Relaxed structures: MgZnO2

In MgZnO2, one O atom in 16 (next to 3 Mg and 3 Zn) was replaced by N, P or Cl. All runs used one cell of 32 atoms, in which the atoms and the lattice relaxed.

N substituting for O (next to 3 Mg and 3 Zn) in MgZnO2 (C2/m), 1 in 16, spin-polarized, relaxed in PBEsol (VASP):
32
Lattice="4.0801 -1.5034 5.1086 4.9883 4.5123 -0.0006 -5.8935 1.5014 5.1081" pbc="T T T"
O 0.026 -0.003 0.078
Mg 3.647 3.003 0.654
O 2.3 1.515 1.212
Zn 0.949 -0.006 1.948
Zn 0.939 3.002 1.921
O -0.473 1.527 2.559
O 4.486 2.957 2.575
Zn 3.123 1.468 3.2
Zn 3.149 4.514 3.196
N 1.841 -0.009 3.769
O 1.771 3.03 3.848
O -3.202 1.501 3.862
Mg 0.429 1.506 4.455
Mg 5.418 3.003 4.457
Mg 0.426 4.516 4.459
O 4.098 1.515 5.14
O -0.907 3.007 5.105
O 4.077 4.511 5.103
Mg 2.748 0.003 5.764
Mg -2.244 1.503 5.756
Mg 2.743 3.01 5.756
O 1.398 1.504 6.338
O 1.39 4.491 6.317
O 6.372 3.011 6.357
Zn 0.027 0 7.022
Zn 0.031 3.003 7.02
O -1.312 1.5 7.645
O 3.589 3.053 7.686
Zn 2.234 1.509 8.303
Zn 2.219 4.533 8.304
O 0.883 2.988 8.974
Mg -0.472 1.501 9.567

P substituting for O (next to 3 Mg and 3 Zn) in MgZnO2 (C2/m), 1 in 16, spin-polarized, relaxed in PBEsol (VASP):
32
Lattice="4.1477 -1.5272 5.2059 5.0834 4.5787 -0.0119 -6.0193 1.5257 5.2277" pbc="T T T"
O 5.128 4.56 0.077
Mg 3.695 3.08 0.612
O 2.357 1.58 1.147
Zn 0.931 -0.046 1.818
Zn 0.976 3.013 2
O 4.546 3.006 2.619
O -0.559 1.612 2.716
Zn 3.26 1.642 3.097
Zn 3.197 4.603 3.293
P 1.952 -0.013 3.788
O 1.78 3.085 3.925
O -3.288 1.52 3.964
Mg 0.443 4.577 4.535
Mg 0.286 1.633 4.629
Mg 5.398 2.955 4.639
O -0.968 3.097 5.238
O 4.109 4.563 5.216
O 4.187 1.517 5.345
Mg 2.766 3.008 5.844
Mg -2.332 1.526 5.892
Mg 2.838 0.027 6.073
O 1.426 4.498 6.387
O 1.397 1.544 6.484
O 6.492 3.063 6.533
Zn 0.047 0.002 7.154
Zn 0.026 3.074 7.18
O -1.275 1.507 7.752
O 3.674 3.061 7.834
Zn 2.393 4.449 8.337
Zn 2.201 1.527 8.503
O 0.858 3.029 9.146
Mg -0.534 1.516 9.742

Cl substituting for O (next to 3 Mg and 3 Zn) in MgZnO2 (C2/m), 1 in 16, relaxed in PBEsol (VASP):
32
Lattice="4.1523 -1.5289 5.2145 5.0778 4.5868 -0.0021 -6.0067 1.5328 5.2227" pbc="T T T"
Mg 3.688 3.08 0.611
O 2.323 1.531 1.256
Zn 0.892 -0.024 1.731
Zn 0.989 3.03 2.015
O 4.652 3.126 2.593
O -0.452 1.534 2.692
Zn 3.35 1.703 3.132
Zn 3.204 4.612 3.298
Cl 1.859 0.001 3.912
O -3.282 1.532 3.97
O 1.808 3.052 3.977
Mg 0.463 4.58 4.531
Mg 0.284 1.674 4.644
Mg 5.39 2.924 4.666
O 4.118 1.489 5.233
O -0.971 3.112 5.247
O 4.142 4.58 5.238
Mg -2.317 1.533 5.909
Mg 2.768 3.028 5.862
Mg 2.863 0.029 6.103
O 1.402 1.533 6.488
O 6.513 3.067 6.483
O 1.419 4.578 6.476
Zn 0.049 0.003 7.159
Zn 0.035 3.083 7.206
O -1.403 1.542 7.814
O 3.736 2.99 7.796
Zn 2.448 4.414 8.356
Zn 2.222 1.527 8.505
O 0.845 3.065 9.175
Mg -0.518 1.525 9.728
O 3.205 4.586 10.373
